Relaxed structures: CrN

Shear strain was applied to CrN between [1-100] and [11-20]. The strain is the decrease of the right angle between them, in hundredths of a radian. Only the atoms relaxed in the strained cells.

CrN (P-6m2), relaxed in rev-vdW-DF2 (VASP):
{"group": "P-6m2", "cell": {"a": 2.67, "c": 2.592}, "sites": [["Cr", "1f", "2/3", "1/3", 0.5], ["N", "1a", 0, 0, 0]]}

CrN (P-6m2), relaxed in LAK (VASP):
{"group": "P-6m2", "cell": {"a": 2.693, "c": 2.61}, "sites": [["Cr", "1f", "2/3", "1/3", 0.5], ["N", "1a", 0, 0, 0]]}

CrN (P-6m2), +1.12% shear strain between [1-100] and [11-20], relaxed in PBE (GPAW):
{"group": "Pm", "cell": {"a": 2.668, "b": 2.596, "c": 2.681, "beta": 119.52}, "sites": [["Cr", "1b", 0, 0.5, 0.0002], ["N", "1a", 0.3333, 0, 0.6665]]}

CrN (P-6m2), +1.12% shear strain between [1-100] and [11-20], relaxed in rev-vdW-DF2 (VASP):
{"group": "Pm", "cell": {"a": 2.657, "b": 2.592, "c": 2.67, "beta": 119.52}, "sites": [["Cr", "1b", 0, 0.5, 0.0003], ["N", "1a", 0.3333, 0, 0.6663]]}

CrN (P-6m2), +1.12% shear strain between [1-100] and [11-20], relaxed in LAK (VASP):
{"group": "Pm", "cell": {"a": 2.68, "b": 2.61, "c": 2.693, "beta": 119.52}, "sites": [["Cr", "1b", 0, 0.5, 0.0002], ["N", "1a", 0.3333, 0, 0.6665]]}

CrN (P-6m2), +1.12% shear strain between [1-100] and [11-20], relaxed in LDA (SIESTA):
{"group": "Pm", "cell": {"a": 2.622, "b": 2.558, "c": 2.635, "beta": 119.52}, "sites": [["Cr", "1b", 0, 0.5, 0.0003], ["N", "1a", 0.3334, 0, 0.6664]]}

CrN (P-6m2), +2.25% shear strain between [1-100] and [11-20], relaxed in PBE (GPAW):
{"group": "Pm", "cell": {"a": 2.655, "b": 2.596, "c": 2.681, "beta": 119.03}, "sites": [["Cr", "1b", 0.9999, 0.5, 0.0004], ["N", "1a", 0.3334, 0, 0.6663]]}

CrN (P-6m2), +2.25% shear strain between [1-100] and [11-20], relaxed in rev-vdW-DF2 (VASP):
{"group": "Pm", "cell": {"a": 2.644, "b": 2.592, "c": 2.67, "beta": 119.03}, "sites": [["Cr", "1b", 0, 0.5, 0.0006], ["N", "1a", 0.3334, 0, 0.6661]]}

CrN (P-6m2), +2.25% shear strain between [1-100] and [11-20], relaxed in LAK (VASP):
{"group": "Pm", "cell": {"a": 2.667, "b": 2.61, "c": 2.693, "beta": 119.03}, "sites": [["Cr", "1b", 0.9999, 0.5, 0.0004], ["N", "1a", 0.3334, 0, 0.6663]]}

CrN (P-6m2), +2.25% shear strain between [1-100] and [11-20], relaxed in LDA (SIESTA):
{"group": "Pm", "cell": {"a": 2.609, "b": 2.558, "c": 2.635, "beta": 119.03}, "sites": [["Cr", "1b", 0.9999, 0.5, 0.0006], ["N", "1a", 0.3334, 0, 0.6661]]}

CrN (P-6m2), +3.38% shear strain between [1-100] and [11-20], relaxed in PBE (GPAW):
{"group": "Pm", "cell": {"a": 2.641, "b": 2.596, "c": 2.681, "beta": 118.54}, "sites": [["Cr", "1b", 0.9999, 0.5, 0.0005], ["N", "1a", 0.3335, 0, 0.6661]]}

CrN (P-6m2), +3.38% shear strain between [1-100] and [11-20], relaxed in rev-vdW-DF2 (VASP):
{"group": "Pm", "cell": {"a": 2.631, "b": 2.592, "c": 2.67, "beta": 118.54}, "sites": [["Cr", "1b", 0.9999, 0.5, 0.0009], ["N", "1a", 0.3334, 0, 0.6658]]}

CrN (P-6m2), +3.38% shear strain between [1-100] and [11-20], relaxed in LAK (VASP):
{"group": "Pm", "cell": {"a": 2.653, "b": 2.61, "c": 2.693, "beta": 118.54}, "sites": [["Cr", "1b", 0.9999, 0.5, 0.0005], ["N", "1a", 0.3335, 0, 0.6661]]}

CrN (P-6m2), +3.38% shear strain between [1-100] and [11-20], relaxed in LDA (SIESTA):
{"group": "Pm", "cell": {"a": 2.597, "b": 2.558, "c": 2.635, "beta": 118.54}, "sites": [["Cr", "1b", 0.9999, 0.5, 0.0009], ["N", "1a", 0.3334, 0, 0.6658]]}
